Hexagonal MoWCo6 from first principles

This crystal was modelled from TaWCo6 (P-6m2; itself made from TaMoCo6 by substitution) by replacing Ta by Mo.

How was it computed?
The geometry is from PBE (GPAW, 650 eV cutoff) under symmetry constraints. Single-point runs followed with r2SCAN (VASP). Values from the machine-learned potential PET-OMat-S and PBEsol (VASP) follow a separate relaxation.

Computing times, on virtual CPUs of a shared server
Method | k-points | One run
PBE (GPAW) | 8×8×8 | 2.5 min on 8 CPUs
PBEsol (VASP) | 8×8×8 | not given
r2SCAN (VASP) | 8×8×8 | not given
PET-OMat-S | n/a | under 1 s on 1 CPU
One run is the wall time to compute the 8-atom cell from scratch, at fixed geometry with those k-points, plus any analysis of its bands, orbitals and charges, which differs between methods.

The density of states is a broadened average over interpolated bands, and can be 20% or more from the value at the Fermi level itself. The spins were started parallel, and another order may lie lower.

Where are the atoms?
The crystal is hexagonal (P-6m2). Its primitive cell in extended XYZ format, in Å:
8
Lattice="5.1099 0 0 -2.555 4.4253 0 0 0 4.0937" pbc="T T T"
Co 1.308 2.195 0
Co 2.555 0.035 0
Co 3.802 2.195 0
Co 3.795 0.759 2.047
Co 2.555 2.907 2.047
Co 1.315 0.759 2.047
Mo 0 2.95 2.047
W 0 0 0

What does the calculation predict?
Property | Method and value
Formation energy (eV/atom) | PBE gives −0.077, PET-OMat-S gives −0.081, PBEsol gives −0.123
Spin moment per atom (μB) | PBE gives 0.23, r2SCAN gives 0.45, PBEsol gives 0.20
Volume per atom (Å³) | PBE gives 11.57, PET-OMat-S gives 11.48, PBEsol gives 11.09
Bulk modulus (GPa) | PET-OMat-S gives 242
Density of states at E_F (states/eV per atom) | PBE gives 0.71, r2SCAN gives 0.64, PBEsol gives 0.75

It has no band gap in PBE, and the states at the Fermi level are mainly Co d.

What is known of its stability?
At 0 K, PET-OMat-S finds no imaginary vibration in a supercell of 64 atoms.